Relaxed structures: Ca2PbO4

One point defect at a time was put into Ca2PbO4: Ca vacancy; Pb vacancy; Cu interstitial. The perfect cell has 28 atoms. Its lattice was held, and the atoms relaxed.

Ca2PbO4 (Pbam), relaxed in r2SCAN (VASP):
{"group": "Pbam", "cell": {"a": 5.853, "b": 9.79, "c": 3.398}, "sites": [["Ca", "4h", 0.0729, 0.3182, 0.5], ["O", "4g", 0.1396, 0.7992, 0], ["O", "4h", 0.2394, 0.0481, 0.5], ["Pb", "2a", 0, 0, 0]]}

A neutral Ca vacancy in Ca2PbO4 (Pbam), 28-atom cell, spin-polarized, relaxed in r2SCAN (VASP):
27
Lattice="-5.8529 0 -3.3979 5.8529 0 -3.3979 0 -9.79 0" pbc="T T T"
O 1.297 -9.059 -5.097
Ca -2.496 -8.005 -5.097
Ca 0.427 -6.715 -5.097
O -1.601 -5.522 -5.097
O 1.495 -4.583 -5.097
Ca -0.162 -3.009 -5.097
O -1.36 -0.461 -5.097
O -1.989 -3.05 -3.564
O -5.081 -1.928 -3.519
Pb -5.774 -9.772 -3.356
Pb 0.079 -9.772 -3.44
O -0.842 -7.851 -3.364
O 5.011 -7.851 -3.432
O -3.76 -6.864 -3.418
O 2.093 -6.864 -3.378
Pb -2.958 -4.896 -3.4
Pb 2.895 -4.896 -3.395
O 0.772 -1.928 -3.276
O 3.864 -3.05 -3.232
O 1.372 -9.239 -1.699
Ca -2.513 -8.023 -1.699
Ca 0.406 -6.652 -1.699
O -1.574 -5.383 -1.699
O 1.488 -4.409 -1.699
Ca -0.588 -3.022 -1.699
Ca 2.533 -1.814 -1.699
O -1.389 -0.455 -1.699

A neutral Ca vacancy in Ca2PbO4 (Pbam), 28-atom cell, spin-polarized, relaxed in PBE (VASP):
27
Lattice="-5.8932 0 -3.4238 5.8932 0 -3.4238 0 -9.9278 0" pbc="T T T"
O 1.279 -9.184 -5.136
Ca -2.515 -8.115 -5.136
Ca 0.443 -6.823 -5.136
O -1.593 -5.61 -5.136
O 1.484 -4.654 -5.136
Ca -0.141 -3.039 -5.136
O -1.366 -0.465 -5.136
O -2 -3.103 -3.624
O 5.032 -7.927 -3.459
O -5.105 -1.968 -3.547
Pb -5.836 -9.9 -3.418
Pb 0.057 -9.9 -3.43
O -0.861 -7.927 -3.388
O -3.789 -6.978 -3.445
O 2.104 -6.978 -3.403
Pb -2.984 -4.979 -3.423
Pb 2.91 -4.979 -3.425
O 0.788 -1.968 -3.301
O 3.893 -3.103 -3.224
O 1.447 -9.399 -1.712
Ca -2.533 -8.217 -1.712
Ca 0.388 -6.719 -1.712
O -1.573 -5.405 -1.712
O 1.488 -4.489 -1.712
Ca -0.66 -2.982 -1.712
Ca 2.558 -1.833 -1.712
O -1.332 -0.472 -1.712

A neutral Pb vacancy in Ca2PbO4 (Pbam), 28-atom cell, spin-polarized, relaxed in r2SCAN (VASP):
{"group": "C2/m", "cell": {"a": 11.706, "b": 6.796, "c": 9.79, "beta": 90.0}, "sites": [["Ca", "8j", 0.0413, 0.2462, 0.1827], ["Ca", "8j", 0.2072, 0.248, 0.6802], ["O", "4i", 0.0652, 0, 0.7064], ["O", "4i", 0.0711, 0.5, 0.7157], ["O", "4i", 0.1819, 0.5, 0.2056], ["O", "4i", 0.1859, 0, 0.1958], ["O", "8j", 0.1291, 0.2528, 0.9514], ["O", "8j", 0.1335, 0.2073, 0.4501], ["Pb", "2c", 0, 0, 0.5], ["Pb", "4i", 0.2499, 0.5, 0.0045]]}

A neutral Pb vacancy in Ca2PbO4 (Pbam), 28-atom cell, spin-polarized, relaxed in PBE (VASP):
{"group": "C2/m", "cell": {"a": 11.786, "b": 6.848, "c": 9.928, "beta": 90.0}, "sites": [["Ca", "8j", 0.04, 0.2488, 0.1844], ["Ca", "8j", 0.2074, 0.2499, 0.6783], ["O", "4i", 0.066, 0, 0.7063], ["O", "4i", 0.0739, 0.5, 0.7198], ["O", "4i", 0.1823, 0.5, 0.2053], ["O", "4i", 0.1839, 0, 0.1959], ["O", "8j", 0.1282, 0.2521, 0.9535], ["O", "8j", 0.1333, 0.209, 0.4505], ["Pb", "2c", 0, 0, 0.5], ["Pb", "4i", 0.2497, 0.5, 0.0037]]}

A neutral Cu interstitial in Ca2PbO4 (Pbam), 28-atom cell, relaxed in r2SCAN (VASP):
29
Lattice="-5.8529 0 -3.3979 5.8529 0 -3.3979 0 -9.79 0" pbc="T T T"
O 1.33 -4.368 -5.239
Ca -0.6 -3.003 -5.151
O 1.35 -9.347 -5.108
Ca -2.535 -8.104 -5.056
Ca 0.471 -6.677 -5.051
Ca 2.412 -1.778 -5.12
O -1.459 -0.476 -5.103
O -1.409 -5.339 -4.854
Pb 5.792 -9.74 -3.4
O -0.842 -7.851 -3.4
O 4.982 -7.725 -3.4
O 2.125 -7.043 -3.4
O -3.761 -6.879 -3.4
Pb 3.508 -5.31 -3.4
Pb -3.021 -4.849 -3.4
Cu 1.381 -4.057 -3.4
O 3.622 -2.955 -3.4
O -2.22 -2.852 -3.4
O 0.742 -2.038 -3.4
O -5.13 -1.912 -3.4
Pb -0.034 -0.006 -3.4
O -1.409 -5.339 -1.945
O 1.35 -9.347 -1.692
Ca -2.535 -8.104 -1.744
Ca 0.471 -6.677 -1.748
Ca 2.412 -1.778 -1.68
O -1.459 -0.476 -1.697
O 1.33 -4.368 -1.561
Ca -0.6 -3.003 -1.649

A neutral Cu interstitial in Ca2PbO4 (Pbam), 28-atom cell, relaxed in PBE (VASP):
29
Lattice="-5.8932 0 -3.4238 5.8932 0 -3.4238 0 -9.9278 0" pbc="T T T"
O 1.316 -4.444 -5.275
Ca -0.601 -3.042 -5.192
Ca 2.432 -1.799 -5.159
O 1.378 -9.487 -5.146
Ca -2.554 -8.221 -5.098
Ca 0.47 -6.77 -5.094
O -1.482 -0.476 -5.145
O -1.408 -5.406 -4.904
Pb 5.837 -9.879 -3.426
O -0.852 -7.956 -3.426
O 5.014 -7.831 -3.426
O 2.14 -7.133 -3.426
O -3.79 -6.98 -3.426
Pb 3.527 -5.379 -3.426
Pb -3.041 -4.917 -3.426
Cu 1.378 -4.116 -3.426
O 3.664 -3.001 -3.426
O -2.236 -2.887 -3.426
O 0.757 -2.074 -3.426
O -5.158 -1.944 -3.426
Pb -0.036 -0.003 -3.426
O -1.408 -5.406 -1.947
Ca -2.554 -8.221 -1.754
Ca 0.47 -6.77 -1.758
O 1.378 -9.487 -1.706
Ca -0.601 -3.042 -1.659
Ca 2.432 -1.799 -1.692
O -1.482 -0.476 -1.707
O 1.316 -4.444 -1.577
